Relaxed structures: CaHgF3

In CaHgF3, every Ca atom was replaced by Sr or Pb. Each began in the structure of CaHgF3, and the atoms and the lattice relaxed within its symmetry.

PbHgF3 (R3c), held on the lattice of CaHgF3, relaxed in PBEsol:
{"group": "R3c", "cell": {"a": 6.098, "c": 15.3}, "sites": [["F", "18b", 0.0802, 0.4105, 0.5654], ["Hg", "6a", 0, 0, 0.265], ["Pb", "6a", 0, 0, 0.0186]]}
